Relaxed structures: CdSnGe2O7

In CdSnGe2O7, a fraction x of the Ge atoms was replaced by Si. Every composition used one cell of 11 atoms with 2 of these sites, and the atoms and the lattice relaxed.

CdSnSiGeO7 (P1), relaxed in r2SCAN (VASP):
11
Lattice="-5.5216 -0.0479 0.044 1.2256 -5.3476 -0.0481 0.5995 0.834 4.6457" pbc="T T T"
Cd -0.594 -3.715 0.175
O -2.088 -0.428 0.903
O 0.467 -1.752 1.057
O -2.446 -3.083 1.348
Ge -0.696 -0.787 1.924
O 1.06 -4.481 2.179
Si -3.092 -3.741 2.696
O -2.057 -4.736 3.424
O -1.13 -1.503 3.447
O -3.643 -2.567 3.704
Sn -2.738 -0.946 4.627

CdSnSiGeO7 (P1), relaxed in PBEsol (VASP):
11
Lattice="-5.5229 -0.0358 0.0404 1.2376 -5.3466 -0.0523 0.6009 0.8363 4.6575" pbc="T T T"
Cd -0.592 -3.708 0.17
O -2.09 -0.408 0.904
O 0.463 -1.776 1.059
O -2.424 -3.057 1.347
Ge -0.697 -0.795 1.924
O 1.079 -4.488 2.174
Si -3.079 -3.725 2.699
O -2.021 -4.708 3.43
O -1.131 -1.511 3.454
O -3.655 -2.551 3.708
Sn -2.737 -0.932 4.634

CdSnSi2O7 (C2), relaxed in r2SCAN (VASP):
{"group": "C2", "cell": {"a": 6.79, "b": 8.519, "c": 4.663, "beta": 102.32}, "sites": [["Cd", "2a", 0, 0.7119, 0], ["O", "2b", 0, 0.9406, 0.5], ["O", "4c", 0.121, 0.504, 0.2798], ["O", "4c", 0.1878, 0.1607, 0.2391], ["O", "4c", 0.2369, 0.3523, 0.7914], ["Si", "4c", 0.211, 0.9956, 0.4154], ["Sn", "2a", 0, 0.3221, 0]]}
